Relaxed structures: Ge2SSe

Hydrostatic pressure was applied to Ge2SSe. The atoms and the lattice relaxed at each pressure.

Ge2SSe (Pmn21), at 1.5 GPa, relaxed in rVV10:
{"group": "Pmn2_1", "cell": {"a": 3.821, "b": 10.797, "c": 4.367}, "sites": [["Ge", "2a", 0, 0.1323, 0.3864], ["Ge", "2a", 0, 0.6233, 0.1283], ["S", "2a", 0, 0.4012, 0.9969], ["Se", "2a", 0, 0.8929, 0.4884]]}

Ge2SSe (Pmn21), at 3 GPa, relaxed in rVV10:
{"group": "Pmn2_1", "cell": {"a": 3.807, "b": 10.661, "c": 4.283}, "sites": [["Ge", "2a", 0, 0.1347, 0.3914], ["Ge", "2a", 0, 0.6248, 0.123], ["S", "2a", 0, 0.3998, 0.9984], ["Se", "2a", 0, 0.8924, 0.4872]]}

Ge2SSe (Pmn21), at 4.5 GPa, relaxed in rVV10:
{"group": "Pmn2_1", "cell": {"a": 3.792, "b": 10.553, "c": 4.215}, "sites": [["Ge", "2a", 0, 0.1365, 0.3957], ["Ge", "2a", 0, 0.626, 0.1185], ["S", "2a", 0, 0.3988, 0.9996], ["Se", "2a", 0, 0.892, 0.4862]]}
